Crystal record: BiAs7S12 (Pm)

This crystal was built from Bi2Se3 (Pnma) by replacing 87.5% of the Bi by As in an ordered pattern, then replacing Se by S.

We optimised the atoms and lattice with plane-wave r2SCAN+D3(BJ) in our DFT code, keeping the symmetry. We then ran the hybrid HSE06+D3(BJ) (our DFT code) on the result.

Computing times, on virtual CPUs of a shared AMD EPYC server
Method | k-points | One run
r2SCAN+D3(BJ) (our DFT code) | 2×6×2 | 83 s on 1 CPU
r2SCAN+D3(BJ) (VASP) | 2×6×2 | not given
r2SCAN+D3(BJ)+SOC (our DFT code) | 2×6×2 | 76 s on 4 CPUs
LC-ωPBE (our DFT code) | 1×3×1 | 92 s on 1 CPU
HSE06+D3(BJ) (our DFT code) | 2×5×2 | 2.3 min on 2 CPUs
One run is the wall time to compute the 20-atom cell from scratch, at fixed geometry with those k-points, plus any analysis of its bands, orbitals and charges, which differs between methods. Semilocal runs correct the energies, forces and stresses of HSE06+D3(BJ) (our DFT code) for a coarse k-mesh, and a single run's time leaves them out.

Spin-orbit coupling is left out of the properties listed below, though the crystal holds Bi. The formation energy's elemental references include the S8 molecule. The HSE06+D3(BJ) k-mesh is coarse, which can put its gap about 0.05 eV off. A review of the runs doubts the formation energy, as the reference from which the result counts may be unsound.

The crystal is monoclinic (Pm). Its primitive cell in POSCAR format:
BiAs7S12
1.0
11.349 0 0.0886
0 3.5858 0
0.0778 0 11.0015
S As Bi
12 7 1
Direct
0.0547 0.25 0.6159
0.9523 0.75 0.3786
0.4555 0.75 0.1372
0.5552 0.25 0.8827
0.2018 0.25 0.3093
0.8023 0.75 0.6847
0.2813 0.75 0.7978
0.7091 0.25 0.1828
0.3745 0.25 0.5532
0.6418 0.75 0.4414
0.1173 0.75 0.0635
0.8701 0.25 0.9343
0.0442 0.25 0.1841
0.9509 0.75 0.8237
0.442 0.75 0.6719
0.5653 0.25 0.3284
0.6303 0.75 0.0359
0.1333 0.75 0.4594
0.8714 0.25 0.5401
0.3466 0.25 0.9752

Method | Band gap (eV) | Formation energy (eV/atom) | Volume per atom (Å³) | Harmonic-mean electron mass (m_e)
r2SCAN+D3(BJ) | 1.11 | −0.218 | 22.38 | 0.368
HSE06+D3(BJ) | 1.56 | n/a | n/a | 0.363

In r2SCAN+D3(BJ) the gap is indirect; the valence edge is mainly S p. LC-ωPBE typically makes a semiconductor's gap 4.5 eV too wide. The hybrid LC-ωPBE in our DFT code disagrees on the band gap, giving 5.48 eV.

At 0 K, the machine-learned potential PET-OMat-S+D3(BJ) finds it unstable, with imaginary vibration in a supercell of 80 atoms (down to 66i cm⁻¹).